Relaxed structures: CrIr3

Films of CrIr3 with (111) faces were cut to different thicknesses. Each has the bulk's composition, and bare surfaces. The in-plane lattice was held at the bulk's, and all atoms relaxed.

The (111) surface of CrIr3 (Pm-3m), 4.4 Å film, spin-polarized, relaxed in PBEsol (our DFT code):
8
Lattice="5.3416 0 0 -2.6708 4.6259 0 0 0 15.1807" pbc="T T F"
Cr 2.671 1.542 6.637
Ir 0 1.594 6.562
Ir -1.29 3.829 6.562
Ir 1.29 3.829 6.562
Cr 0 3.084 8.544
Ir 1.381 0.797 8.619
Ir 3.961 0.797 8.619
Ir 2.671 3.032 8.619

The (111) surface of CrIr3 (Pm-3m), 4.4 Å film, spin-polarized, relaxed in r2SCAN (VASP) (doubtful):
8
Lattice="5.3917 0 0 -2.6959 4.6694 0 0 0 15.1807" pbc="T T F"
Ir 0 1.591 6.548
Cr 2.696 1.556 6.478
Ir -1.318 3.874 6.548
Ir 1.318 3.874 6.548
Ir 1.378 0.796 8.633
Ir 4.014 0.796 8.633
Ir 2.696 3.078 8.633
Cr 0 3.113 8.703

The (111) surface of CrIr3 (Pm-3m), 6.5 Å film, spin-polarized, relaxed in PBEsol (our DFT code) (doubtful):
12
Lattice="5.3416 0 0 -2.6708 4.6259 0 0 0 17.3615" pbc="T T F"
Cr 2.671 1.542 6.564
Ir 0 1.576 6.57
Ir -1.306 3.838 6.57
Ir 1.306 3.838 6.57
Ir 1.335 0.771 8.681
Ir 4.006 0.771 8.681
Cr 0 3.084 8.681
Ir 2.671 3.084 8.681
Cr 0 0 10.798
Ir -1.306 2.33 10.792
Ir 1.306 2.33 10.792
Ir 0 4.592 10.792

The (111) surface of CrIr3 (Pm-3m), 6.5 Å film, spin-polarized, relaxed in r2SCAN (VASP) (doubtful):
12
Lattice="5.3917 0 0 -2.6959 4.6694 0 0 0 17.3615" pbc="T T F"
Ir 0 1.579 6.544
Cr 2.696 1.556 6.505
Ir -1.329 3.88 6.544
Ir 1.329 3.88 6.544
Ir 1.348 0.778 8.681
Ir 4.044 0.778 8.681
Cr 0 3.113 8.681
Ir 2.696 3.113 8.681
Ir -1.329 2.346 10.817
Ir 1.329 2.346 10.817
Ir 0 4.647 10.817
Cr 0 0 10.857

The (111) surface of CrIr3 (Pm-3m), 8.7 Å film, spin-polarized, relaxed in PBEsol (our DFT code):
16
Lattice="5.3416 0 0 -2.6708 4.6259 0 0 0 19.5422" pbc="T T F"
Cr 2.671 1.542 6.611
Ir 0 1.574 6.555
Ir -1.308 3.839 6.555
Ir 1.308 3.839 6.555
Cr 0 3.084 8.574
Ir 1.333 0.77 8.698
Ir 4.009 0.77 8.698
Ir 2.671 3.087 8.698
Ir -1.333 2.314 10.844
Ir 1.333 2.314 10.844
Ir 0 4.623 10.844
Cr 0 0 10.968
Cr 2.671 1.542 12.931
Ir 0 1.51 12.987
Ir -1.363 3.871 12.987
Ir 1.363 3.871 12.987

The (111) surface of CrIr3 (Pm-3m), 8.7 Å film, spin-polarized, relaxed in r2SCAN (VASP) (doubtful):
16
Lattice="5.3917 0 0 -2.6959 4.6694 0 0 0 19.5422" pbc="T T F"
Ir 0 1.574 6.523
Cr 2.696 1.556 6.496
Ir -1.333 3.882 6.523
Ir 1.333 3.882 6.523
Cr 0 3.113 8.65
Ir 1.345 0.776 8.688
Ir 4.047 0.776 8.688
Ir 2.696 3.116 8.688
Cr 0 0 10.892
Ir -1.345 2.336 10.855
Ir 1.345 2.336 10.855
Ir 0 4.666 10.855
Ir 0 1.539 13.019
Cr 2.696 1.556 13.046
Ir -1.363 3.9 13.019
Ir 1.363 3.9 13.019
